Relaxed structures: Mo2SSe2Te

The amount of V in Mo2SSe2Te was varied, by putting it in place of one Mo atom (next to 3 S and 3 Se) in cells of 36 and 12 atoms. In each cell the atoms and the lattice relaxed.

Mo2SSe2Te (P3m1), relaxed in PBE+D3(BJ) (GPAW):
{"group": "P3m1", "cell": {"a": 3.294, "c": 25.575}, "sites": [["Mo", "1b", "1/3", "2/3", 0.1324], ["Mo", "1b", "1/3", "2/3", 0.633], ["Mo", "1c", "2/3", "1/3", 0.3703], ["Mo", "1c", "2/3", "1/3", 0.8711], ["S", "1b", "1/3", "2/3", 0.3113], ["S", "1c", "2/3", "1/3", 0.6911], ["Se", "1b", "1/3", "2/3", 0.4359], ["Se", "1b", "1/3", "2/3", 0.8058], ["Se", "1b", "1/3", "2/3", 0.9362], ["Se", "1c", "2/3", "1/3", 0.197], ["Te", "1c", "2/3", "1/3", 0.0578], ["Te", "1c", "2/3", "1/3", 0.5581]]}

Mo2SSe2Te (P3m1), relaxed in optB88-vdW (SIESTA):
{"group": "P3m1", "cell": {"a": 3.375, "c": 26.509}, "sites": [["Mo", "1b", "1/3", "2/3", 0.1331], ["Mo", "1b", "1/3", "2/3", 0.6337], ["Mo", "1c", "2/3", "1/3", 0.3696], ["Mo", "1c", "2/3", "1/3", 0.8703], ["S", "1b", "1/3", "2/3", 0.3125], ["S", "1c", "2/3", "1/3", 0.69], ["Se", "1b", "1/3", "2/3", 0.4336], ["Se", "1b", "1/3", "2/3", 0.8066], ["Se", "1b", "1/3", "2/3", 0.9338], ["Se", "1c", "2/3", "1/3", 0.1961], ["Te", "1c", "2/3", "1/3", 0.0603], ["Te", "1c", "2/3", "1/3", 0.5605]]}

V substituting for Mo (next to 3 S and 3 Se) in Mo2SSe2Te (P3m1), 8.33% V, relaxed in PBE+D3(BJ) (GPAW):
{"group": "P31m", "cell": {"a": 5.716, "c": 25.327}, "sites": [["Mo", "1a", 0, 0, 0.8704], ["Mo", "2b", "1/3", "2/3", 0.3692], ["Mo", "2b", "1/3", "2/3", 0.8704], ["Mo", "3c", 0, 0.6664, 0.6328], ["Mo", "3c", 0, 0.6664, 0.134], ["S", "1a", 0, 0, 0.691], ["S", "2b", "1/3", "2/3", 0.691], ["S", "3c", 0, 0.6735, 0.3126], ["Se", "1a", 0, 0, 0.1986], ["Se", "2b", "1/3", "2/3", 0.1988], ["Se", "3c", 0, 0.6667, 0.8046], ["Se", "3c", 0, 0.6667, 0.9361], ["Se", "3c", 0, 0.6721, 0.4348], ["Te", "1a", 0, 0, 0.0586], ["Te", "1a", 0, 0, 0.557], ["Te", "2b", "1/3", "2/3", 0.0586], ["Te", "2b", "1/3", "2/3", 0.5568], ["V", "1a", 0, 0, 0.3696]]}

V substituting for Mo (next to 3 S and 3 Se) in Mo2SSe2Te (P3m1), 8.33% V, relaxed in optB88-vdW (SIESTA):
{"group": "P31m", "cell": {"a": 5.856, "c": 26.262}, "sites": [["Mo", "1a", 0, 0, 0.8694], ["Mo", "2b", "1/3", "2/3", 0.3685], ["Mo", "2b", "1/3", "2/3", 0.8694], ["Mo", "3c", 0, 0.6665, 0.1347], ["Mo", "3c", 0, 0.6665, 0.6334], ["S", "1a", 0, 0, 0.6898], ["S", "2b", "1/3", "2/3", 0.6898], ["S", "3c", 0, 0.6737, 0.3139], ["Se", "1a", 0, 0, 0.1979], ["Se", "2b", "1/3", "2/3", 0.1981], ["Se", "3c", 0, "2/3", 0.8053], ["Se", "3c", 0, 0.6667, 0.9335], ["Se", "3c", 0, 0.6722, 0.4326], ["Te", "1a", 0, 0, 0.0613], ["Te", "1a", 0, 0, 0.5595], ["Te", "2b", "1/3", "2/3", 0.0612], ["Te", "2b", "1/3", "2/3", 0.5594], ["V", "1a", 0, 0, 0.3691]]}

V substituting for Mo (next to 3 S and 3 Se) in Mo2SSe2Te (P3m1), 25% V, spin-polarized, relaxed in PBE+D3(BJ) (GPAW):
12
Lattice="3.2994 0 0 -1.6497 2.8573 0 0 0 25.257" pbc="T T T"
Te 1.65 0.952 1.499
Mo 0 1.905 3.408
Se 1.65 0.952 5.053
S 0 1.905 7.923
V 1.65 0.952 9.318
Se 0 1.905 10.952
Te 1.65 0.952 14.038
Mo 0 1.905 15.965
S 1.65 0.952 17.436
Se 0 1.905 20.318
Mo 1.65 0.952 21.983
Se 0 1.905 23.648

V substituting for Mo (next to 3 S and 3 Se) in Mo2SSe2Te (P3m1), 25% V, spin-polarized, relaxed in optB88-vdW (SIESTA):
12
Lattice="3.3815 0 0 -1.6908 2.9285 0 0 0 26.1766" pbc="T T T"
Te 1.691 0.976 1.62
Mo 0 1.952 3.548
Se 1.691 0.976 5.211
S 0 1.952 8.248
V 1.691 0.976 9.649
Se 0 1.952 11.302
Te 1.691 0.976 14.61
Mo 0 1.952 16.555
S 1.691 0.976 18.034
Se 0 1.952 21.078
Mo 1.691 0.976 22.761
Se 0 1.952 24.444
